Relaxed structures: VPd4Ni3Ge4

One point defect at a time was put into VPd4Ni3Ge4: Pd vacancy (next to 5 Ge, 3 Ni, 4 Pd and 1 V); V interstitial. The perfect cell has 36 atoms. Its lattice was held, and the atoms relaxed.

VPd4Ni3Ge4 (Amm2), spin-polarized, relaxed in PBEsol:
{"group": "Amm2", "cell": {"a": 3.49, "b": 7.359, "c": 12.806}, "sites": [["Ge", "2a", 0, 0, 0.3717], ["Ge", "2a", 0, 0, 0.8822], ["Ge", "4e", 0.5, 0.2417, 0.1232], ["Ni", "2b", 0.5, 0, 0.248], ["Ni", "4d", 0, 0.2496, 0.7524], ["Pd", "2a", 0, 0, 0.0708], ["Pd", "2a", 0, 0, 0.5669], ["Pd", "4e", 0.5, 0.2456, 0.4308], ["V", "2b", 0.5, 0, 0.7476]]}

VPd4Ni3Ge4 (Amm2), spin-polarized, relaxed in r2SCAN (doubtful):
{"group": "Amm2", "cell": {"a": 3.593, "b": 7.361, "c": 12.723}, "sites": [["Ge", "2a", 0, 0, 0.1185], ["Ge", "2a", 0, 0, 0.6286], ["Ge", "4e", 0.5, 0.2394, 0.8759], ["Ni", "2b", 0.5, 0, 0.7497], ["Ni", "4d", 0, 0.2489, 0.7486], ["Pd", "2a", 0, 0, 0.4325], ["Pd", "2a", 0, 0, 0.9283], ["Pd", "4e", 0.5, 0.2463, 0.5704], ["V", "2b", 0.5, 0, 0.2525]]}

A neutral Pd vacancy (next to 5 Ge, 3 Ni, 4 Pd and 1 V) in VPd4Ni3Ge4 (Amm2), 36-atom cell, spin-polarized, relaxed in PBEsol:
35
Lattice="-3.49 -7.3587 0 3.49 -3.6793 6.4029 -3.49 3.6793 6.4029" pbc="T T T"
Pd -3.485 -7.35 0.854
Ge -1.751 -5.598 1.579
Ge -1.725 -1.745 1.561
V -1.733 -3.646 3.13
Ni -1.773 -7.401 3.162
Ni -0.032 -5.555 3.24
Ni -3.459 -5.497 3.247
Ni -3.467 -1.825 3.234
Ni -1.705 0.034 3.187
Ni -0.026 -1.852 3.274
Ge -3.489 0.033 4.742
Ge -0.043 -7.391 4.752
Ge -3.436 -7.31 4.799
Ge -3.313 -3.72 4.95
Ge -0.196 -3.78 4.967
Pd -5.188 -5.51 5.497
Pd 1.691 -5.538 5.494
Pd -5.215 -1.838 5.477
Pd 1.707 -1.823 5.508
Pd -1.716 -1.716 5.546
Pd -3.524 -0.01 7.235
Pd -3.478 -7.363 7.333
Pd 0.023 -7.389 7.255
Pd -3.527 -3.716 7.354
Pd 0.035 -3.65 7.358
Ge -1.716 -5.441 7.864
Ge -1.712 -9.226 7.99
Ge -1.767 -1.912 7.996
Ge -1.79 1.856 7.972
V -1.624 -7.298 9.582
Ni -3.484 -5.569 9.599
Ni -1.756 -3.706 9.573
Ni 0.006 -1.806 9.628
V -1.888 -0.01 9.612
Ge -0.009 0.003 11.233

A neutral Pd vacancy (next to 5 Ge, 3 Ni, 4 Pd and 1 V) in VPd4Ni3Ge4 (Amm2), 36-atom cell, spin-polarized, relaxed in r2SCAN (doubtful):
35
Lattice="-3.593 -7.3606 0 3.593 -3.6803 6.3616 -3.593 3.6803 6.3616" pbc="T T T"
Pd 0 -0.002 0.914
Ge -1.798 -5.603 1.589
Ge -1.795 -1.769 1.576
Ni -1.799 -7.365 3.182
Ni -3.589 -5.52 3.194
Ni -0.007 -5.524 3.201
V -1.793 -3.682 3.165
Ni 0.004 -1.822 3.18
Ni -1.789 -0.003 3.194
Ge -3.561 -7.334 4.731
Ge -0.031 -7.336 4.725
Ge -3.594 -0.003 4.724
Ge -3.563 -3.688 4.872
Ge -0.03 -3.686 4.881
Pd -1.801 -9.146 5.46
Pd -5.348 -5.533 5.453
Pd 1.758 -5.545 5.466
Pd -5.396 -1.813 5.453
Pd -1.787 -1.837 5.472
Pd -0.003 -7.369 7.238
Pd -3.596 -0.016 7.22
Pd 0.006 -0.022 7.24
Pd -3.598 -3.69 7.308
Pd 0.006 -3.688 7.311
Ge -1.8 -5.435 7.839
Ge -5.385 -5.461 7.924
Ge -1.794 -1.928 7.947
Ge 1.797 -1.912 7.941
V -1.776 -7.326 9.497
Ni -3.583 -5.516 9.539
Ni -0.015 -5.509 9.535
Ni -1.803 -3.696 9.546
V -1.823 -0.001 9.521
Ni 0.003 -1.844 9.568
Ge -3.594 -7.355 11.208

A neutral V interstitial in VPd4Ni3Ge4 (Amm2), 36-atom cell, spin-polarized, relaxed in PBEsol:
37
Lattice="-3.49 -7.3587 0 3.49 -3.6793 6.4029 -3.49 3.6793 6.4029" pbc="T T T"
Pd -3.089 -7.404 0.994
Ge -1.696 -1.871 1.41
Ge -1.62 -5.504 1.566
Ni -1.745 0 2.785
Ni -3.538 -5.54 3.054
V -1.917 -3.669 3.097
Ni -1.734 -7.332 3.187
Ni -0.109 -1.889 3.263
Ni -0.044 -5.477 3.366
Ge -3.255 -0.044 4.588
Ge -0.235 0.044 4.588
Ge 0 -7.359 4.742
Ge -0.384 -3.71 4.937
Ge -3.49 -3.679 4.969
Pd -1.911 -8.681 5.404
Pd -1.965 -5.683 5.484
Pd -5.015 -1.676 5.484
Pd -5.142 -5.594 5.635
Pd -1.838 -1.765 5.635
V 1.745 -3.679 6.101
Pd 0 -7.359 7.216
Pd -3.347 0.014 7.326
Pd -0.143 -0.014 7.326
Pd -3.49 -3.679 7.392
Pd -0.401 -3.634 7.397
Ge 1.696 -1.808 7.813
Ge -1.87 -5.534 7.969
Ge -1.794 -1.763 8.218
Ge -1.696 1.763 8.218
V -1.573 -7.369 9.5
Ni 0.048 -5.498 9.457
Ni -1.756 -3.706 9.59
Ni 0.109 -1.79 9.666
Ni -3.446 -5.561 9.769
V -1.745 0 10.094
Ge -3.106 -7.328 11.339
Pd -1.579 -2.357 11.807

A neutral V interstitial in VPd4Ni3Ge4 (Amm2), 36-atom cell, spin-polarized, relaxed in r2SCAN (doubtful):
37
Lattice="-3.593 -7.3606 0 3.593 -3.6803 6.3616 -3.593 3.6803 6.3616" pbc="T T T"
Pd -3.225 -7.433 0.997
Ge -1.777 -1.83 1.453
Ge -1.698 -5.548 1.556
Ni -1.797 0 2.908
Ni -3.596 -5.574 3.031
V -1.982 -3.662 3.098
Ni -1.767 -7.343 3.166
Ni -0.069 -1.851 3.201
Ni -0.051 -5.473 3.289
Ge -3.424 -0.049 4.599
Ge -0.169 0.049 4.599
Ge 0 -7.361 4.687
Ge -3.593 -3.68 4.937
Ge -0.332 -3.663 4.867
Pd -1.921 -8.661 5.398
Pd -1.966 -5.637 5.438
Pd -5.22 -1.723 5.438
Pd -1.871 -1.74 5.558
Pd -1.722 1.74 5.558
V 1.797 -3.68 6.057
Pd 0 -7.361 7.199
Pd -3.593 -3.68 7.349
Pd -3.49 -0.01 7.31
Pd -0.103 0.01 7.31
Pd -0.368 -3.608 7.359
Ge 1.777 -1.85 7.815
Ge -1.895 -5.493 7.917
Ge -1.851 -1.769 8.129
Ge -1.742 1.769 8.129
Ni 0.003 -5.467 9.393
V -1.611 -7.379 9.46
Ni -1.826 -3.698 9.528
Ni 0.069 -1.829 9.562
Ni -3.542 -5.568 9.651
V -1.797 0 9.964
Ge -3.261 -7.378 11.229
Pd -1.672 -2.38 11.76
